Trigonal Y6NbO12 from first principles

The starting structure is a calculated one from the Alexandria database (agm006089667).

We optimised the atoms and lattice with plane-wave r2SCAN in VASP, keeping the symmetry. For comparison we relaxed it with the machine-learned potential MACE-MPA-0.

Computing times, on virtual CPUs of a shared Intel Xeon server
Method | k-points | One run
r2SCAN (VASP) | 5×5×5 | not given
r2SCAN (GPAW) | 5×5×5 | 12 min on 8 CPUs
MACE-MPA-0 | n/a | under 1 s on 1 CPU
One run is the wall time to compute the 19-atom cell from scratch, at fixed geometry with those k-points, plus any analysis of its bands, orbitals and charges, which differs between methods.

The density of states is a broadened average over interpolated bands, and can be 20% or more from the value at the Fermi level itself.

data_Y6NbO12
_symmetry_space_group_name_H-M 'R-3'
_symmetry_Int_Tables_number 148
_cell_length_a 9.787
_cell_length_b 9.787
_cell_length_c 9.306
_cell_angle_alpha 90
_cell_angle_beta 90
_cell_angle_gamma 120
loop_
_atom_site_label
_atom_site_fract_x
_atom_site_fract_y
_atom_site_fract_z
O1 0.1105 0.6311 0.0671
O2 0.1919 0.0398 0.1111
Y1 0.122 0.4069 0.0171
Nb1 0 0 0

At 0 K, MACE-MPA-0 finds no imaginary vibration at the zone centre.

Property | Method and value
Formation energy (eV/atom) | r2SCAN gives −3.676, MACE-MPA-0 gives −3.487
Volume per atom (Å³) | r2SCAN gives 13.54, MACE-MPA-0 gives 14.00
Bulk modulus (GPa) | MACE-MPA-0 gives 142
Density of states within 0.4 eV of E_F (states/eV per atom) | r2SCAN gives 0.57

It has no band gap in r2SCAN, and the states at the Fermi level are mainly O p. The hybrid HSE06 in the program VASP has no result, as it failed a test of convergence.